Relaxed structures: Ge3Si

In Ge3Si, every Si atom was replaced by C or Sn. Each began in the structure of Ge3Si, and the atoms and the lattice relaxed within its symmetry.

Ge3C (P-3m1), relaxed in PBE (GPAW):
{"group": "P-3m1", "cell": {"a": 3.669, "c": 12.265}, "sites": [["C", "2d", "1/3", "2/3", 0.8504], ["Ge", "2c", 0, 0, 0.1018], ["Ge", "2c", 0, 0, 0.401], ["Ge", "2d", "1/3", "2/3", 0.6849]]}

Ge3Sn (P-3m1), relaxed in PBE (GPAW):
{"group": "P-3m1", "cell": {"a": 4.231, "c": 13.882}, "sites": [["Ge", "2c", 0, 0, 0.0891], ["Ge", "2c", 0, 0, 0.41], ["Ge", "2d", "1/3", "2/3", 0.6458], ["Sn", "2d", "1/3", "2/3", 0.8404]]}
